Relaxed structures: CdZn3S3Se

One point defect at a time was put into strained CdZn3S3Se: S vacancy (site 3 of 3); Zn-on-Cd antisite. The perfect cell has 32 atoms. Its lattice was held, and the atoms relaxed.

CdZn3S3Se (Cm), under +1.6% of biaxial strain in the (001) plane (on the ordered crystal's own axes), relaxed in r2SCAN:
{"group": "Cm", "cell": {"a": 14.455, "b": 4.034, "c": 6.75, "beta": 115.15}, "sites": [["Cd", "2a", 0.2471, 0, 0.5866], ["S", "2a", 0.0529, 0, 0.3751], ["S", "2a", 0.3152, 0, 0.0021], ["S", "2a", 0.3193, 0.5, 0.4761], ["Se", "2a", 0.0651, 0.5, 0.8905], ["Zn", "2a", 0.256, 0.5, 0.0947], ["Zn", "2a", 0.4955, 0, 0.1683], ["Zn", "2a", 0.4989, 0.5, 0.6566]]}

A neutral S vacancy (site 3 of 3) in CdZn3S3Se (Cm), under +1.6% of biaxial strain in the (001) plane (on the ordered crystal's own axes), 32-atom cell, relaxed in PBE:
31
Lattice="-2.1216 -4.7472 -6.0195 -4.2154 3.0443 -6.0195 12.3754 -0.8515 -5.9947" pbc="T T T"
S 3.491 -3.259 -14.203
S -0.168 -2.134 -13.669
S 7.691 -2.161 -13.588
Cd 5.393 -2.744 -12.541
S -3.232 -0.782 -11.106
S 5.65 -4.747 -10.995
S 4.595 -0.854 -11.021
Se 1.781 -3.698 -10.639
Se 0.734 0.197 -10.639
Se 9.581 -3.691 -10.455
Se 8.538 0.206 -10.547
Zn -5.167 -1.406 -9.904
Zn 2.567 -1.399 -9.895
Zn -1.538 -0.055 -9.763
Zn 6.325 -0.389 -9.479
Zn 7.356 -4.289 -9.432
S 6.649 -2.37 -8.183
S -2.136 1.515 -8.156
S 2.803 -1.335 -7.594
S 10.834 -1.215 -7.568
Zn 4.563 -2.867 -7.128
Zn 3.559 0.872 -7.128
Zn -2.89 -2.865 -6.995
Cd -0.206 -2.144 -7.026
Zn -4.189 0.963 -7.03
Cd 8.553 -1.862 -6.522
Cd -0.216 2.03 -6.45
S -0.021 -0.092 -5.086
Zn 5.713 -0.553 -3.935
Zn -2.007 -0.522 -3.885
Zn 1.81 0.128 -3.743

A neutral S vacancy (site 3 of 3) in CdZn3S3Se (Cm), under +1.6% of biaxial strain in the (001) plane (on the ordered crystal's own axes), 32-atom cell, relaxed in r2SCAN:
31
Lattice="-2.1302 -4.7495 -5.8939 -4.224 3.042 -5.8939 12.3668 -0.8538 -5.8474" pbc="T T T"
S -0.173 -2.135 -13.351
S 7.691 -2.163 -13.263
Cd 5.378 -2.748 -12.288
S -3.253 -0.787 -10.881
S 5.621 -4.755 -10.767
S 4.568 -0.861 -10.79
Se 1.765 -3.703 -10.375
Se 0.718 0.193 -10.375
Se 8.53 0.204 -10.276
Se 9.569 -3.694 -10.199
Zn -5.187 -1.405 -9.697
Zn 2.551 -1.403 -9.681
Zn -1.558 -0.061 -9.562
Zn 6.302 -0.395 -9.274
Zn 7.333 -4.295 -9.235
S 6.624 -2.379 -8.012
S -2.162 1.507 -7.987
S 5.586 1.482 -8.012
S 2.807 -1.334 -7.4
S 10.841 -1.211 -7.369
Zn 4.555 -2.869 -6.962
Zn 3.55 0.87 -6.962
Zn -2.861 -2.857 -6.873
Cd -0.207 -2.144 -6.868
Zn -4.204 0.959 -6.877
Cd 8.547 -1.864 -6.395
Cd -0.232 2.026 -6.33
S -0.033 -0.096 -4.987
Zn 5.707 -0.555 -3.842
Zn -2.016 -0.53 -3.803
Zn 1.798 0.126 -3.668

A neutral Zn-on-Cd antisite in CdZn3S3Se (Cm), under +1.6% of biaxial strain in the (001) plane (on the ordered crystal's own axes), 32-atom cell, relaxed in PBE:
32
Lattice="-2.1216 -4.7472 -6.0195 -4.2154 3.0443 -6.0195 12.3754 -0.8515 -5.9947" pbc="T T T"
S -0.212 -2.146 -13.675
S 7.588 -2.146 -13.679
Cd 5.335 -2.739 -12.563
S -3.188 -0.752 -11.118
S 5.624 -4.754 -11.038
S 4.569 -0.861 -11.017
Se 1.766 -3.705 -10.621
Se 9.526 -3.706 -10.595
Se 0.718 0.195 -10.621
Se 8.519 0.201 -10.607
Zn -5.214 -1.379 -10.015
Zn 2.51 -1.414 -9.945
Zn 7.326 -4.297 -9.483
Zn -1.462 -0.388 -9.506
Zn 6.315 -0.392 -9.501
S -1.028 -2.365 -8.161
S 6.613 -2.389 -8.215
S -2.176 1.504 -8.229
S 5.572 1.487 -8.215
S 10.752 -1.28 -7.66
S 2.821 -1.33 -7.59
Zn -3.101 -2.922 -7.089
Zn 4.577 -2.926 -7.077
Zn 3.541 0.93 -7.077
Zn -4.191 0.962 -7.094
Zn 0.718 -1.896 -6.52
Cd 8.505 -1.896 -6.544
Cd -0.322 2.002 -6.53
S 0.033 -0.095 -5.099
Zn -2.035 -0.569 -3.996
Zn 5.696 -0.558 -3.956
Zn 1.709 0.454 -3.487

A neutral Zn-on-Cd antisite in CdZn3S3Se (Cm), under +1.6% of biaxial strain in the (001) plane (on the ordered crystal's own axes), 32-atom cell, relaxed in r2SCAN:
32
Lattice="-2.1302 -4.7495 -5.8939 -4.224 3.042 -5.8939 12.3668 -0.8538 -5.8474" pbc="T T T"
S -0.218 -2.147 -13.36
S 7.587 -2.147 -13.349
Cd 5.316 -2.744 -12.307
S -3.21 -0.755 -10.892
S 5.6 -4.761 -10.807
S 4.544 -0.867 -10.785
Se 1.758 -3.709 -10.367
Se 0.709 0.195 -10.367
Se 9.521 -3.707 -10.32
Se 8.514 0.199 -10.334
Zn -5.225 -1.382 -9.805
Zn 2.494 -1.418 -9.734
Zn 7.304 -4.303 -9.278
Zn -1.48 -0.392 -9.309
Zn 6.293 -0.398 -9.297
S -2.197 1.498 -8.062
S -1.046 -2.37 -7.996
S 6.587 -2.396 -8.043
S 5.546 1.479 -8.043
S 10.76 -1.277 -7.455
S 2.817 -1.332 -7.405
Zn -3.105 -2.923 -6.934
Zn 4.564 -2.927 -6.918
Zn 3.529 0.924 -6.918
Zn -4.196 0.961 -6.939
Zn 0.707 -1.899 -6.39
Cd 8.495 -1.899 -6.413
Cd -0.331 2 -6.401
S 0.021 -0.102 -4.998
Zn -2.036 -0.57 -3.912
Zn 5.692 -0.559 -3.867
Zn 1.7 0.451 -3.415
